Relaxed structures: V3Cr

Films of V3Cr with (010) faces were cut to different thicknesses. Each has the bulk's composition, and bare surfaces. Indices refer to the conventional cell of the ordered crystal (Immm). On the cubic axes of the simpler crystal in which V and Cr aren't told apart, (010) is of the type {110}. The in-plane lattice was held at the bulk's, and all atoms relaxed.

V3Cr (Immm), relaxed in PBEsol (VASP):
{"group": "Immm", "cell": {"a": 2.908, "b": 4.128, "c": 8.282}, "sites": [["Cr", "2c", 0, 0, 0.5], ["V", "2a", 0, 0, 0], ["V", "4j", 0, 0.5, 0.241]]}

The (010) surface of V3Cr (Immm), 4.1 Å film, relaxed in r2SCAN (VASP):
8
Lattice="8.3436 0 0 0 2.9291 0 0 0 15.0705" pbc="T T F"
V 4.172 1.465 6.492
V 1.96 0 6.557
V 6.384 0 6.557
Cr 0 1.465 6.819
Cr 4.172 0 8.251
V 2.212 1.465 8.514
V 6.132 1.465 8.514
V 0 0 8.578

The (010) surface of V3Cr (Immm), 4.1 Å film, relaxed in PBEsol (VASP):
8
Lattice="8.2807 0 0 0 2.9083 0 0 0 15.0705" pbc="T T F"
V 4.14 1.454 6.506
V 1.955 0 6.569
V 6.326 0 6.569
Cr 0 1.454 6.809
Cr 4.14 0 8.261
V 2.186 1.454 8.501
V 6.095 1.454 8.501
V 0 0 8.564

The (010) surface of V3Cr (Immm), 6.2 Å film, relaxed in r2SCAN (VASP):
12
Lattice="8.3436 0 0 0 2.9291 0 0 0 17.141" pbc="T T F"
V 1.98 0 6.496
V 6.363 0 6.496
Cr 0 1.465 6.603
V 4.172 1.465 6.6
V 0 0 8.571
Cr 4.172 0 8.571
V 2.128 1.465 8.571
V 6.216 1.465 8.571
Cr 0 1.465 10.538
V 4.172 1.465 10.541
V 1.98 0 10.645
V 6.363 0 10.645

The (010) surface of V3Cr (Immm), 6.2 Å film, relaxed in PBEsol (VASP):
12
Lattice="8.2807 0 0 0 2.9083 0 0 0 17.141" pbc="T T F"
V 1.987 0 6.519
V 6.294 0 6.519
Cr 0 1.454 6.62
V 4.14 1.454 6.596
V 0 0 8.571
Cr 4.14 0 8.571
V 2.11 1.454 8.571
V 6.171 1.454 8.571
Cr 0 1.454 10.521
V 4.14 1.454 10.545
V 1.987 0 10.622
V 6.294 0 10.622

The (010) surface of V3Cr (Immm), 8.3 Å film, relaxed in r2SCAN (VASP):
16
Lattice="8.3436 0 0 0 2.9291 0 0 0 19.2116" pbc="T T F"
V 1.941 0 6.535
V 6.403 0 6.535
V 4.172 1.465 6.631
Cr 0 1.465 6.688
Cr 4.172 0 8.507
V 2.126 1.465 8.546
V 6.218 1.465 8.546
V 0 0 8.635
V 4.172 1.465 10.577
V 2.046 0 10.666
V 6.298 0 10.666
Cr 0 1.465 10.704
Cr 4.172 0 12.523
V 0 0 12.581
V 2.231 1.465 12.676
V 6.112 1.465 12.676

The (010) surface of V3Cr (Immm), 8.3 Å film, relaxed in PBEsol (VASP):
16
Lattice="8.2807 0 0 0 2.9083 0 0 0 19.2116" pbc="T T F"
V 1.942 0 6.562
V 6.338 0 6.562
V 4.14 1.454 6.631
Cr 0 1.454 6.698
Cr 4.14 0 8.508
V 0 0 8.638
V 2.099 1.454 8.555
V 6.182 1.454 8.555
V 4.14 1.454 10.574
V 2.041 0 10.657
V 6.239 0 10.657
Cr 0 1.454 10.704
Cr 4.14 0 12.514
V 0 0 12.58
V 2.198 1.454 12.649
V 6.083 1.454 12.649
